Relaxed structures: Ga4NP2As

In Ga4NP2As, every Ga atom was replaced by Al or In. Each began in the structure of Ga4NP2As, and the atoms and the lattice relaxed within its symmetry.

Ga4NP2As (P3m1), relaxed in r2SCAN (VASP):
{"group": "P3m1", "cell": {"a": 3.736, "c": 24.576}, "sites": [["As", "1a", 0, 0, 0.5959], ["As", "1b", "1/3", "2/3", 0.4582], ["Ga", "1a", 0, 0, 0.2579], ["Ga", "1a", 0, 0, 0.4969], ["Ga", "1a", 0, 0, 0.766], ["Ga", "1a", 0, 0, 0.9965], ["Ga", "1b", "1/3", "2/3", 0.1268], ["Ga", "1b", "1/3", "2/3", 0.3582], ["Ga", "1b", "1/3", "2/3", 0.6353], ["Ga", "1b", "1/3", "2/3", 0.8666], ["N", "1a", 0, 0, 0.3379], ["N", "1a", 0, 0, 0.8456], ["P", "1a", 0, 0, 0.0925], ["P", "1b", "1/3", "2/3", 0.2227], ["P", "1b", "1/3", "2/3", 0.7305], ["P", "1b", "1/3", "2/3", 0.9626]]}

Ga4NP2As (P3m1), relaxed in PBEsol (VASP):
{"group": "P3m1", "cell": {"a": 3.725, "c": 24.562}, "sites": [["As", "1a", 0, 0, 0.5957], ["As", "1b", "1/3", "2/3", 0.4574], ["Ga", "1a", 0, 0, 0.2578], ["Ga", "1a", 0, 0, 0.4969], ["Ga", "1a", 0, 0, 0.7667], ["Ga", "1a", 0, 0, 0.9967], ["Ga", "1b", "1/3", "2/3", 0.1268], ["Ga", "1b", "1/3", "2/3", 0.3569], ["Ga", "1b", "1/3", "2/3", 0.6361], ["Ga", "1b", "1/3", "2/3", 0.8666], ["N", "1a", 0, 0, 0.3377], ["N", "1a", 0, 0, 0.846], ["P", "1a", 0, 0, 0.0925], ["P", "1b", "1/3", "2/3", 0.2225], ["P", "1b", "1/3", "2/3", 0.7309], ["P", "1b", "1/3", "2/3", 0.9627]]}

Ga4NP2As (P3m1), relaxed in SG4 (VASP):
{"group": "P3m1", "cell": {"a": 3.717, "c": 24.524}, "sites": [["As", "1a", 0, 0, 0.5957], ["As", "1b", "1/3", "2/3", 0.457], ["Ga", "1a", 0, 0, 0.2579], ["Ga", "1a", 0, 0, 0.4969], ["Ga", "1a", 0, 0, 0.7671], ["Ga", "1a", 0, 0, 0.9967], ["Ga", "1b", "1/3", "2/3", 0.1268], ["Ga", "1b", "1/3", "2/3", 0.3563], ["Ga", "1b", "1/3", "2/3", 0.6364], ["Ga", "1b", "1/3", "2/3", 0.8665], ["N", "1a", 0, 0, 0.3377], ["N", "1a", 0, 0, 0.8463], ["P", "1a", 0, 0, 0.0925], ["P", "1b", "1/3", "2/3", 0.2224], ["P", "1b", "1/3", "2/3", 0.7311], ["P", "1b", "1/3", "2/3", 0.9626]]}

Al4NP2As (P3m1), unstable to distortion according to a learned potential, relaxed in r2SCAN (VASP):
{"group": "P3m1", "cell": {"a": 3.723, "c": 24.402}, "sites": [["Al", "1a", 0, 0, 0.2613], ["Al", "1a", 0, 0, 0.4956], ["Al", "1a", 0, 0, 0.7686], ["Al", "1a", 0, 0, 0.9954], ["Al", "1b", "1/3", "2/3", 0.1277], ["Al", "1b", "1/3", "2/3", 0.3564], ["Al", "1b", "1/3", "2/3", 0.6354], ["Al", "1b", "1/3", "2/3", 0.8638], ["As", "1a", 0, 0, 0.5957], ["As", "1b", "1/3", "2/3", 0.4562], ["N", "1a", 0, 0, 0.3381], ["N", "1a", 0, 0, 0.8455], ["P", "1a", 0, 0, 0.0927], ["P", "1b", "1/3", "2/3", 0.2249], ["P", "1b", "1/3", "2/3", 0.7323], ["P", "1b", "1/3", "2/3", 0.9605]]}

Al4NP2As (P3m1), unstable to distortion according to a learned potential, relaxed in PBEsol (VASP):
{"group": "P3m1", "cell": {"a": 3.719, "c": 24.458}, "sites": [["Al", "1a", 0, 0, 0.2612], ["Al", "1a", 0, 0, 0.4957], ["Al", "1a", 0, 0, 0.7694], ["Al", "1a", 0, 0, 0.9954], ["Al", "1b", "1/3", "2/3", 0.1277], ["Al", "1b", "1/3", "2/3", 0.3552], ["Al", "1b", "1/3", "2/3", 0.6361], ["Al", "1b", "1/3", "2/3", 0.8637], ["As", "1a", 0, 0, 0.5956], ["As", "1b", "1/3", "2/3", 0.4554], ["N", "1a", 0, 0, 0.3382], ["N", "1a", 0, 0, 0.8462], ["P", "1a", 0, 0, 0.0925], ["P", "1b", "1/3", "2/3", 0.2247], ["P", "1b", "1/3", "2/3", 0.7327], ["P", "1b", "1/3", "2/3", 0.9604]]}

Al4NP2As (P3m1), unstable to distortion according to a learned potential, relaxed in SG4 (VASP):
{"group": "P3m1", "cell": {"a": 3.706, "c": 24.405}, "sites": [["Al", "1a", 0, 0, 0.2613], ["Al", "1a", 0, 0, 0.4957], ["Al", "1a", 0, 0, 0.7697], ["Al", "1a", 0, 0, 0.9954], ["Al", "1b", "1/3", "2/3", 0.1277], ["Al", "1b", "1/3", "2/3", 0.3547], ["Al", "1b", "1/3", "2/3", 0.6364], ["Al", "1b", "1/3", "2/3", 0.8635], ["As", "1a", 0, 0, 0.5956], ["As", "1b", "1/3", "2/3", 0.455], ["N", "1a", 0, 0, 0.3383], ["N", "1a", 0, 0, 0.8466], ["P", "1a", 0, 0, 0.0924], ["P", "1b", "1/3", "2/3", 0.2246], ["P", "1b", "1/3", "2/3", 0.7329], ["P", "1b", "1/3", "2/3", 0.9602]]}

In4NP2As (P3m1), relaxed in r2SCAN (VASP):
{"group": "P3m1", "cell": {"a": 4.053, "c": 26.656}, "sites": [["As", "1a", 0, 0, 0.5953], ["As", "1b", "1/3", "2/3", 0.4577], ["In", "1a", 0, 0, 0.2576], ["In", "1a", 0, 0, 0.4969], ["In", "1a", 0, 0, 0.7654], ["In", "1a", 0, 0, 0.9966], ["In", "1b", "1/3", "2/3", 0.127], ["In", "1b", "1/3", "2/3", 0.3583], ["In", "1b", "1/3", "2/3", 0.635], ["In", "1b", "1/3", "2/3", 0.8665], ["N", "1a", 0, 0, 0.3392], ["N", "1a", 0, 0, 0.8468], ["P", "1a", 0, 0, 0.0924], ["P", "1b", "1/3", "2/3", 0.2227], ["P", "1b", "1/3", "2/3", 0.7302], ["P", "1b", "1/3", "2/3", 0.9625]]}

In4NP2As (P3m1), relaxed in PBEsol (VASP):
{"group": "P3m1", "cell": {"a": 4.034, "c": 26.587}, "sites": [["As", "1a", 0, 0, 0.5953], ["As", "1b", "1/3", "2/3", 0.4572], ["In", "1a", 0, 0, 0.2574], ["In", "1a", 0, 0, 0.4969], ["In", "1a", 0, 0, 0.7659], ["In", "1a", 0, 0, 0.9967], ["In", "1b", "1/3", "2/3", 0.1269], ["In", "1b", "1/3", "2/3", 0.3575], ["In", "1b", "1/3", "2/3", 0.6355], ["In", "1b", "1/3", "2/3", 0.8665], ["N", "1a", 0, 0, 0.3391], ["N", "1a", 0, 0, 0.8472], ["P", "1a", 0, 0, 0.0923], ["P", "1b", "1/3", "2/3", 0.2225], ["P", "1b", "1/3", "2/3", 0.7305], ["P", "1b", "1/3", "2/3", 0.9625]]}

In4NP2As (P3m1), relaxed in SG4 (VASP):
{"group": "P3m1", "cell": {"a": 4.027, "c": 26.549}, "sites": [["As", "1a", 0, 0, 0.5952], ["As", "1b", "1/3", "2/3", 0.4568], ["In", "1a", 0, 0, 0.2575], ["In", "1a", 0, 0, 0.4969], ["In", "1a", 0, 0, 0.7662], ["In", "1a", 0, 0, 0.9967], ["In", "1b", "1/3", "2/3", 0.1269], ["In", "1b", "1/3", "2/3", 0.3571], ["In", "1b", "1/3", "2/3", 0.6358], ["In", "1b", "1/3", "2/3", 0.8664], ["N", "1a", 0, 0, 0.3392], ["N", "1a", 0, 0, 0.8475], ["P", "1a", 0, 0, 0.0923], ["P", "1b", "1/3", "2/3", 0.2224], ["P", "1b", "1/3", "2/3", 0.7307], ["P", "1b", "1/3", "2/3", 0.9623]]}

Al4NP2As (P3m1), held on the lattice of Ga4NP2As, relaxed in r2SCAN (VASP):
{"group": "P3m1", "cell": {"a": 3.736, "c": 24.574}, "sites": [["Al", "1a", 0, 0, 0.2612], ["Al", "1a", 0, 0, 0.4957], ["Al", "1a", 0, 0, 0.7687], ["Al", "1a", 0, 0, 0.9954], ["Al", "1b", "1/3", "2/3", 0.1277], ["Al", "1b", "1/3", "2/3", 0.3565], ["Al", "1b", "1/3", "2/3", 0.6354], ["Al", "1b", "1/3", "2/3", 0.8639], ["As", "1a", 0, 0, 0.5958], ["As", "1b", "1/3", "2/3", 0.4563], ["N", "1a", 0, 0, 0.3378], ["N", "1a", 0, 0, 0.8453], ["P", "1a", 0, 0, 0.0926], ["P", "1b", "1/3", "2/3", 0.2248], ["P", "1b", "1/3", "2/3", 0.7323], ["P", "1b", "1/3", "2/3", 0.9606]]}

Al4NP2As (P3m1), held on the lattice of Ga4NP2As, relaxed in PBEsol (VASP):
{"group": "P3m1", "cell": {"a": 3.725, "c": 24.561}, "sites": [["Al", "1a", 0, 0, 0.2612], ["Al", "1a", 0, 0, 0.4957], ["Al", "1a", 0, 0, 0.7694], ["Al", "1a", 0, 0, 0.9955], ["Al", "1b", "1/3", "2/3", 0.1277], ["Al", "1b", "1/3", "2/3", 0.3553], ["Al", "1b", "1/3", "2/3", 0.6361], ["Al", "1b", "1/3", "2/3", 0.8638], ["As", "1a", 0, 0, 0.5956], ["As", "1b", "1/3", "2/3", 0.4555], ["N", "1a", 0, 0, 0.338], ["N", "1a", 0, 0, 0.846], ["P", "1a", 0, 0, 0.0925], ["P", "1b", "1/3", "2/3", 0.2247], ["P", "1b", "1/3", "2/3", 0.7327], ["P", "1b", "1/3", "2/3", 0.9604]]}

Al4NP2As (P3m1), held on the lattice of Ga4NP2As, relaxed in SG4 (VASP):
{"group": "P3m1", "cell": {"a": 3.716, "c": 24.526}, "sites": [["Al", "1a", 0, 0, 0.2613], ["Al", "1a", 0, 0, 0.4957], ["Al", "1a", 0, 0, 0.7697], ["Al", "1a", 0, 0, 0.9955], ["Al", "1b", "1/3", "2/3", 0.1277], ["Al", "1b", "1/3", "2/3", 0.3548], ["Al", "1b", "1/3", "2/3", 0.6364], ["Al", "1b", "1/3", "2/3", 0.8636], ["As", "1a", 0, 0, 0.5956], ["As", "1b", "1/3", "2/3", 0.4551], ["N", "1a", 0, 0, 0.338], ["N", "1a", 0, 0, 0.8463], ["P", "1a", 0, 0, 0.0924], ["P", "1b", "1/3", "2/3", 0.2246], ["P", "1b", "1/3", "2/3", 0.7329], ["P", "1b", "1/3", "2/3", 0.9603]]}
